Crystal record: Fe2Mn3Pt2Ni (Amm2)

Fe2Mn3Pt2Ni was derived from Fe2Co3Pt2Ni (Amm2; itself made from CoFe by substitution) by replacing Co by Mn.

VASP relaxed the cell in PBEsol, with PBE PAW potentials (Mn_pv, Fe, Ni, Pt), a 500 eV cutoff, Gaussian smearing of 0.1 eV. That geometry also served for r2SCAN (VASP). A copy was also relaxed with the machine-learned potential PET-OMat-S.

Computing times, on virtual CPUs of a shared AMD EPYC server
Method | k-points | One run
PBEsol (VASP) | 14×8×8 | not given
r2SCAN (VASP) | 14×8×8 | not given
PET-OMat-S | n/a | under 1 s on 1 CPU
PBEsol+DMFT (w2dynamics) | 10×8×8 | 21 min on 16 CPUs
One run is the wall time to compute the 8-atom cell from scratch, at fixed geometry with those k-points, plus any analysis of its bands, orbitals and charges, which differs between methods. DMFT's k-points and times are for primitive cells, which can have fewer atoms, and one run covers its bands and all the iterations of its loop.

The cell's proportions changed by 26% as it relaxed. The formation energy's elemental references include antiferromagnetic fcc Mn. The density of states is a broadened average over interpolated bands, and can be 20% or more from the value at the Fermi level itself. The spins were started parallel, and another order may lie lower.

data_Fe2Mn3Pt2Ni
_symmetry_space_group_name_H-M 'Amm2'
_symmetry_Int_Tables_number 38
_cell_length_a 3.199
_cell_length_b 5.482
_cell_length_c 11.155
_cell_angle_alpha 90
_cell_angle_beta 90
_cell_angle_gamma 90
loop_
_atom_site_label
_atom_site_fract_x
_atom_site_fract_y
_atom_site_fract_z
Fe1 0 0.2474 0.4992
Mn1 0.5 0 0.6179
Mn2 0.5 0 0.1108
Mn3 0.5 0 0.3849
Ni1 0.5 0 0.8884
Pt1 0 0.2509 0.2498

Property | PBEsol | PET-OMat-S | r2SCAN
Formation energy (eV/atom) | −0.007 | −0.091 | n/a
Spin moment per atom (μB) | 1.54 | n/a | 2.11
Volume per atom (Å³) | 12.23 | 13.08 | n/a
Bulk modulus (GPa) | n/a | 112 | n/a
Density of states at E_F (states/eV per atom) | 1.21 | n/a | 0.95

It has no band gap in PBEsol, and the states at the Fermi level are mainly Mn d and Fe d. Dynamical mean-field theory (PBEsol+DMFT in w2dynamics; U = 6.6 eV and J = 0.82 eV on Fe d; U = 6 eV and J = 0.76 eV on Mn d; U = 8.5 eV and J = 0.93 eV on Ni d) describes the paramagnet at 600 K. Such results depend on U and J. The paramagnet is a bad metal, in which d electrons of Mn scatter too strongly to form quasiparticles, so it has no mass enhancement. It has unscreened d moments of up to 3.2 μB.

At 0 K, PET-OMat-S finds no imaginary vibration in a supercell of 64 atoms.